LiAuO (I4/mmm)

This crystal was derived from LiAgO (I-4m2; itself made from NaAgO by substitution) by replacing Ag by Au.

How was it computed?
Structure relaxed by PBE in a DFT program. Also run on that structure: the hybrid HSE06. Relaxed separately: the machine-learned potential MACE-MPA-0+D3(BJ).

Computing times, on virtual CPUs of a shared Intel Xeon (Granite Rapids) server
Method | k-points | One run
PBE | 7×7×7 | 71 s on 1 CPU
r2SCAN+D3(BJ)-ATM | 7×7×7 | 42 s on 1 CPU
HSE06 | 4×4×4 | 3.2 min on 2 CPUs
MACE-MPA-0+D3(BJ) | n/a | under 1 s on 1 CPU
One run is the wall time to compute the 12-atom cell from scratch, at fixed geometry with those k-points, plus any analysis of its bands, orbitals and charges, which differs between methods.

The HSE06 k-mesh misses a band edge, which was reached by a step of 0.08 eV along the PBE bands.

Where are the atoms?
The crystal is tetragonal (I4/mmm). Its primitive cell in POSCAR format:
LiAuO
1.0
-4.5952 4.5952 1.9683
4.5952 -4.5952 1.9683
4.5952 4.5952 -1.9683
Li O Au
4 4 4
Direct
0.25 0.3973 0.1473
0.25 0.1027 0.8527
0.8973 0.75 0.1473
0.6027 0.75 0.8527
0.75 0.5707 0.8207
0.75 0.9293 0.1793
0.0707 0.25 0.8207
0.4293 0.25 0.1793
0.5869 0.0869 0.1737
0.9131 0.4131 0.8263
0.5869 0.4131 0.5
0.9131 0.0869 0.5

What does the calculation predict?
Property | Method and value
Band gap (eV) | PBE gives 0.99, HSE06 gives 1.90
Formation energy (eV/atom) | PBE gives −0.989, MACE-MPA-0+D3(BJ) gives −1.080
Volume per atom (Å³) | PBE gives 13.85, MACE-MPA-0+D3(BJ) gives 13.13
Bulk modulus (GPa) | PBE gives 68, MACE-MPA-0+D3(BJ) gives 80

In PBE the gap is indirect; the valence edge is mainly Au d and O p.

What is known of its stability?
At 0 K, PBE finds no imaginary vibration at the zone centre.